Relaxed structures: In2Ga5P7

In In2Ga5P7, one Ga atom in 10 (site 1 of 5) was replaced by Si or Zn. All runs used one cell of 28 atoms, in which the atoms and the lattice relaxed.

In2Ga5P7 (Cm), relaxed in r2SCAN:
{"group": "Cm", "cell": {"a": 13.081, "b": 3.938, "c": 11.858, "beta": 95.86}, "sites": [["Ga", "2a", 0.0013, 0, 0.9946], ["Ga", "2a", 0.0686, 0.5, 0.2812], ["Ga", "2a", 0.2146, 0.5, 0.8573], ["Ga", "2a", 0.3598, 0.5, 0.4333], ["Ga", "2a", 0.427, 0, 0.72], ["In", "2a", 0.1414, 0, 0.5694], ["In", "2a", 0.2866, 0, 0.1458], ["P", "2a", 0.0387, 0.5, 0.8921], ["P", "2a", 0.0966, 0, 0.1757], ["P", "2a", 0.1819, 0.5, 0.4493], ["P", "2a", 0.2527, 0, 0.7576], ["P", "2a", 0.326, 0.5, 0.0257], ["P", "2a", 0.3995, 0, 0.3338], ["P", "2a", 0.455, 0.5, 0.6142]]}

In2Ga5P7 (started in Cm), relaxed in PBEsol (doubtful: it relaxed to a cell whose proportions differ from the given one's by over 8%):
28
Lattice="6.5194 1.9641 -0.0049 0.0006 7.8544 0.0003 -1.1946 -3.9268 11.7546" pbc="T T T"
P 4.22 1.964 0.302
P 4.22 5.891 0.302
In 3.564 3.928 1.713
In 3.564 7.855 1.713
P 1.052 0 2.063
P 1.053 3.927 2.064
Ga 0.56 1.964 3.303
Ga 0.56 5.891 3.304
P 4.809 3.928 3.92
P 4.809 7.855 3.92
Ga 4.175 1.964 5.09
Ga 4.175 5.891 5.09
P 1.833 1.964 5.281
P 1.834 5.891 5.281
In 1.163 0 6.691
In 1.163 3.927 6.691
P 5.202 1.965 7.216
P 5.202 5.892 7.216
Ga 4.709 0.001 8.459
Ga 4.709 3.928 8.459
P 2.39 0.001 8.902
P 2.391 3.928 8.902
Ga 1.773 -1.963 10.074
Ga 1.773 1.964 10.074
P -0.562 -1.963 10.486
P -0.562 1.964 10.486
Ga -1.171 0 11.69
Ga -1.17 3.928 11.691

In2Ga5P7 (Cm), relaxed in r2SCAN+D3(BJ):
{"group": "Cm", "cell": {"a": 13.023, "b": 3.92, "c": 11.805, "beta": 95.86}, "sites": [["Ga", "2a", 0.0013, 0, 0.9945], ["Ga", "2a", 0.0686, 0.5, 0.2811], ["Ga", "2a", 0.2145, 0.5, 0.8573], ["Ga", "2a", 0.3599, 0.5, 0.4334], ["Ga", "2a", 0.427, 0, 0.7201], ["In", "2a", 0.1413, 0, 0.5694], ["In", "2a", 0.2866, 0, 0.146], ["P", "2a", 0.0387, 0.5, 0.892], ["P", "2a", 0.0965, 0, 0.1755], ["P", "2a", 0.1819, 0.5, 0.4491], ["P", "2a", 0.2527, 0, 0.7576], ["P", "2a", 0.3261, 0.5, 0.0257], ["P", "2a", 0.3996, 0, 0.334], ["P", "2a", 0.455, 0.5, 0.6143]]}

In2Ga5P7 (Cm), relaxed in HSE06:
{"group": "Cm", "cell": {"a": 13.103, "b": 3.943, "c": 11.876, "beta": 95.86}, "sites": [["Ga", "2a", 0.0013, 0, 0.9949], ["Ga", "2a", 0.0688, 0.5, 0.2815], ["Ga", "2a", 0.2147, 0.5, 0.8573], ["Ga", "2a", 0.3597, 0.5, 0.433], ["Ga", "2a", 0.4271, 0, 0.7197], ["In", "2a", 0.1415, 0, 0.5695], ["In", "2a", 0.2866, 0, 0.1456], ["P", "2a", 0.0386, 0.5, 0.8921], ["P", "2a", 0.0972, 0, 0.1759], ["P", "2a", 0.1817, 0.5, 0.45], ["P", "2a", 0.2527, 0, 0.7573], ["P", "2a", 0.3259, 0.5, 0.0262], ["P", "2a", 0.3991, 0, 0.3332], ["P", "2a", 0.4555, 0.5, 0.6138]]}

Si substituting for Ga (site 1 of 5) in In2Ga5P7 (Cm), 1 in 10, relaxed in r2SCAN:
28
Lattice="6.508 1.9884 0.0157 -0.0024 7.9617 0.0044 -1.156 -3.974 11.6663" pbc="T T T"
P 4.32 1.996 0.296
P 4.217 5.965 0.321
In 3.593 3.978 1.721
In 3.601 7.962 1.698
P 1.041 0.014 1.965
P 1.069 3.969 2.04
Ga 0.565 5.962 3.23
Ga 0.56 2 3.251
P 4.817 3.974 3.938
P 4.815 7.972 3.922
Ga 4.189 1.986 5.099
Ga 4.183 5.977 5.067
P 1.84 1.976 5.232
P 1.836 5.991 5.218
In 1.168 -0.003 6.642
In 1.168 3.988 6.605
P 5.202 1.987 7.246
P 5.196 5.982 7.202
Ga 4.708 4.004 8.431
Ga 4.697 -0.017 8.451
P 2.387 3.983 8.84
P 2.366 0.008 8.877
Ga 1.816 -2.006 10.003
Ga 1.784 2.016 10.023
P -0.541 -2.027 10.483
P -0.566 2.041 10.476
Ga -1.124 0.004 11.587
Si -1.1 3.99 11.564

Si substituting for Ga (site 1 of 5) in In2Ga5P7 (Cm), 1 in 10, relaxed in PBEsol (doubtful: it relaxed to a cell whose proportions differ from the given one's by over 8%):
28
Lattice="6.4935 1.9814 0.0148 0.0004 7.9246 -0.0007 -1.154 -3.9633 11.6457" pbc="T T T"
P 4.306 1.988 0.296
P 4.206 5.939 0.317
In 3.587 3.962 1.72
In 3.596 7.928 1.695
P 1.043 0.012 1.964
P 1.072 3.948 2.031
Ga 0.559 1.989 3.244
Ga 0.565 5.933 3.22
P 4.806 3.954 3.929
P 4.805 7.933 3.911
Ga 4.182 1.976 5.092
Ga 4.174 5.948 5.055
P 1.837 1.963 5.22
P 1.833 5.961 5.204
In 1.165 -0.005 6.628
In 1.165 3.967 6.587
P 5.195 1.974 7.233
P 5.189 5.95 7.182
Ga 4.686 -0.021 8.436
Ga 4.7 3.983 8.411
P 2.383 3.958 8.812
P 2.36 0.002 8.857
Ga 1.813 -2.004 9.983
Ga 1.782 2.003 9.999
P -0.561 2.022 10.448
P -0.536 -2.024 10.457
Si -1.096 3.964 11.545
Ga -1.126 -0.002 11.57

Si substituting for Ga (site 1 of 5) in In2Ga5P7 (Cm), 1 in 10, relaxed in r2SCAN+D3(BJ):
28
Lattice="6.477 1.9804 0.0172 -0.0014 7.9262 0.001 -1.1464 -3.9614 11.6017" pbc="T T T"
P 4.299 1.987 0.295
P 4.198 5.938 0.319
In 3.577 3.961 1.714
In 3.585 7.928 1.69
P 1.036 0.013 1.953
P 1.064 3.949 2.025
Ga 0.559 1.989 3.229
Ga 0.566 5.935 3.206
P 4.797 3.954 3.92
P 4.797 7.935 3.902
Ga 4.168 5.95 5.037
Ga 4.173 1.976 5.073
P 1.835 1.964 5.2
P 1.832 5.963 5.184
In 1.164 -0.006 6.604
In 1.164 3.968 6.565
P 5.178 1.975 7.211
P 5.174 5.953 7.163
Ga 4.677 -0.02 8.406
Ga 4.69 3.984 8.384
P 2.357 0.003 8.829
P 2.379 3.962 8.788
Ga 1.809 -2.001 9.948
Ga 1.779 2.003 9.966
P -0.534 -2.023 10.423
P -0.558 2.027 10.415
Ga -1.115 -0.001 11.519
Si -1.091 3.968 11.494

Si substituting for Ga (site 1 of 5) in In2Ga5P7 (Cm), 1 in 10, relaxed in HSE06:
28
Lattice="6.5227 1.9727 0.0063 -0.0138 7.9362 -0.0074 -1.1651 -3.977 11.713" pbc="T T T"
P 4.33 1.985 0.294
P 4.219 5.94 0.311
In 3.595 3.963 1.715
In 3.596 7.931 1.683
P 1.048 0.006 1.969
P 1.074 3.95 2.044
Ga 0.554 5.937 3.244
Ga 0.555 1.987 3.267
P 4.816 3.95 3.928
P 4.806 7.934 3.906
Ga 4.189 1.97 5.105
Ga 4.175 5.946 5.066
P 1.824 5.959 5.237
P 1.835 1.956 5.254
In 1.158 3.962 6.626
In 1.165 -0.015 6.669
P 5.2 5.943 7.2
P 5.213 1.964 7.253
Ga 4.705 3.975 8.446
Ga 4.7 -0.036 8.469
P 2.365 -0.013 8.899
P 2.381 3.95 8.854
Ga 1.816 -2.02 10.041
Ga 1.779 1.992 10.053
P -0.55 -2.044 10.517
P -0.58 2.028 10.505
Ga -1.142 -0.01 11.643
Si -1.126 3.964 11.612

Zn substituting for Ga (site 1 of 5) in In2Ga5P7 (Cm), 1 in 10, relaxed in r2SCAN:
28
Lattice="6.5414 1.9516 -0.0254 -0.0014 7.8112 -0.0002 -1.2343 -3.9055 11.8647" pbc="T T T"
P 4.249 1.947 0.271
P 4.24 5.862 0.276
In 3.546 3.888 1.714
In 3.524 7.828 1.726
P 1.026 -0.004 2.078
P 1.032 3.909 2.079
Ga 0.556 1.936 3.332
Ga 0.555 5.876 3.338
P 4.813 3.908 3.927
P 4.813 7.807 3.931
Ga 4.172 1.952 5.114
Ga 4.173 5.858 5.126
P 1.827 1.961 5.325
P 1.826 5.851 5.331
In 1.15 0.003 6.762
In 1.15 3.904 6.778
P 5.198 1.955 7.245
P 5.198 5.854 7.264
Ga 4.72 0.008 8.527
Ga 4.711 3.896 8.538
P 2.396 -0.005 8.97
P 2.383 3.907 8.991
Ga 1.728 -1.943 10.179
Ga 1.731 1.94 10.156
P -0.598 -1.961 10.574
P -0.59 1.959 10.578
Ga -1.201 0 11.777
Zn -1.209 3.906 11.798

Zn substituting for Ga (site 1 of 5) in In2Ga5P7 (Cm), 1 in 10, relaxed in PBEsol (doubtful: it relaxed to a cell whose proportions differ from the given one's by over 8%):
28
Lattice="6.5176 1.9447 -0.0259 -0.0047 7.7942 -0.0068 -1.2265 -3.9065 11.8064" pbc="T T T"
P 4.243 1.939 0.271
P 4.223 5.846 0.275
In 3.533 3.876 1.697
In 3.509 7.81 1.707
P 1.022 -0.007 2.057
P 1.029 3.898 2.063
Ga 0.553 1.93 3.308
Ga 0.551 5.862 3.311
P 4.794 3.893 3.902
P 4.792 7.784 3.903
Ga 4.157 1.943 5.085
Ga 4.156 5.839 5.095
P 1.819 1.95 5.297
P 1.816 5.832 5.301
In 1.146 -0.002 6.728
In 1.144 3.89 6.742
P 5.182 1.942 7.209
P 5.18 5.832 7.225
Ga 4.707 0 8.486
Ga 4.695 3.88 8.495
P 2.389 -0.015 8.926
P 2.374 3.89 8.944
Ga 1.721 -1.946 10.132
Ga 1.723 1.927 10.104
P -0.596 -1.973 10.53
P -0.59 1.952 10.531
Ga -1.194 -0.009 11.709
Zn -1.203 3.889 11.728

Zn substituting for Ga (site 1 of 5) in In2Ga5P7 (Cm), 1 in 10, relaxed in r2SCAN+D3(BJ):
28
Lattice="6.5116 1.9421 -0.0258 -0.001 7.7715 0.0005 -1.2302 -3.8847 11.8134" pbc="T T T"
P 4.233 1.938 0.269
P 4.221 5.833 0.275
In 3.53 3.869 1.71
In 3.508 7.789 1.721
P 1.019 -0.003 2.065
P 1.026 3.889 2.068
Ga 0.554 1.926 3.316
Ga 0.553 5.846 3.322
P 4.792 3.889 3.912
P 4.792 7.768 3.916
Ga 4.153 1.943 5.092
Ga 4.154 5.829 5.106
P 1.818 1.951 5.3
P 1.817 5.822 5.306
In 1.143 0.003 6.733
In 1.143 3.885 6.75
P 5.172 1.946 7.214
P 5.173 5.825 7.234
Ga 4.698 0.008 8.491
Ga 4.689 3.877 8.503
P 2.384 -0.005 8.931
P 2.371 3.888 8.952
Ga 1.718 -1.932 10.135
Ga 1.722 1.931 10.112
P -0.597 -1.951 10.529
P -0.589 1.951 10.533
Ga -1.197 0.001 11.725
Zn -1.203 3.887 11.745

Zn substituting for Ga (site 1 of 5) in In2Ga5P7 (Cm), 1 in 10, relaxed in HSE06:
28
Lattice="6.551 1.9634 -0.0224 0.0018 7.8475 -0.0112 -1.2271 -3.9409 11.8679" pbc="T T T"
P 4.239 1.951 0.282
P 4.244 5.885 0.28
In 3.556 3.909 1.703
In 3.537 7.862 1.711
P 1.038 -0.012 2.092
P 1.043 3.921 2.078
Ga 0.564 1.944 3.332
Ga 0.565 5.899 3.336
P 4.819 3.92 3.917
P 4.821 7.836 3.918
Ga 4.182 1.959 5.107
Ga 4.186 5.881 5.117
P 1.831 1.96 5.335
P 1.833 5.866 5.338
In 1.16 -0.004 6.761
In 1.161 3.914 6.774
P 5.217 1.956 7.239
P 5.219 5.872 7.257
Ga 4.736 0.004 8.524
Ga 4.728 3.907 8.531
P 2.405 -0.017 8.968
P 2.392 3.912 8.985
Ga 1.738 -1.958 10.181
Ga 1.747 1.94 10.155
P -0.594 -1.98 10.572
P -0.583 1.944 10.572
Ga -1.19 -0.014 11.773
Zn -1.198 3.913 11.792
